Relaxed structures: ScCu2InO4

One point defect at a time was put into strained ScCu2InO4: Sc-on-Cu antisite; Sc-on-In antisite. The perfect cell has 32 atoms. Its lattice was held, and the atoms relaxed.

ScCu2InO4 (P-3m1), under -1% of biaxial strain in the (0001) plane, relaxed in PBE (VASP):
{"group": "P-3m1", "cell": {"a": 3.269, "c": 11.651}, "sites": [["Cu", "2d", "1/3", "2/3", 0.7449], ["In", "1a", 0, 0, 0], ["O", "2d", "1/3", "2/3", 0.5869], ["O", "2d", "1/3", "2/3", 0.9044], ["Sc", "1b", 0, 0, 0.5]]}

A neutral Sc-on-Cu antisite in ScCu2InO4 (P-3m1), under -1% of biaxial strain in the (0001) plane, 32-atom cell, relaxed in PBE (VASP):
{"group": "P3m1", "cell": {"a": 6.538, "c": 11.651}, "sites": [["Cu", "1b", "1/3", "2/3", 0.2565], ["Cu", "3d", 0.016, 0.508, 0.7437], ["Cu", "3d", 0.345, 0.1725, 0.2554], ["In", "1c", "2/3", "1/3", 0.9955], ["In", "3d", 0.1683, 0.3365, 0.0064], ["O", "1a", 0, 0, 0.5795], ["O", "1a", 0, 0, 0.9149], ["O", "1b", "1/3", "2/3", 0.0999], ["O", "1b", "1/3", "2/3", 0.4123], ["O", "3d", 0.0031, 0.5015, 0.5845], ["O", "3d", 0.0053, 0.5026, 0.9042], ["O", "3d", 0.3369, 0.1684, 0.4127], ["O", "3d", 0.3384, 0.1692, 0.0971], ["Sc", "1a", 0, 0, 0.7465], ["Sc", "1c", "2/3", "1/3", 0.5031], ["Sc", "3d", 0.1677, 0.3355, 0.4934]]}

A neutral Sc-on-In antisite in ScCu2InO4 (P-3m1), under -1% of biaxial strain in the (0001) plane, 32-atom cell, relaxed in PBE (VASP):
{"group": "P-3m1", "cell": {"a": 6.538, "c": 11.651}, "sites": [["Cu", "2d", "1/3", "2/3", 0.7452], ["Cu", "6i", 0.1635, 0.327, 0.2537], ["In", "3e", 0, 0.5, 0], ["O", "2d", "1/3", "2/3", 0.587], ["O", "2d", "1/3", "2/3", 0.9051], ["O", "6i", 0.1624, 0.3247, 0.0941], ["O", "6i", 0.1666, 0.3332, 0.4124], ["Sc", "1a", 0, 0, 0], ["Sc", "1b", 0, 0, 0.5], ["Sc", "3f", 0, 0.5, 0.5]]}
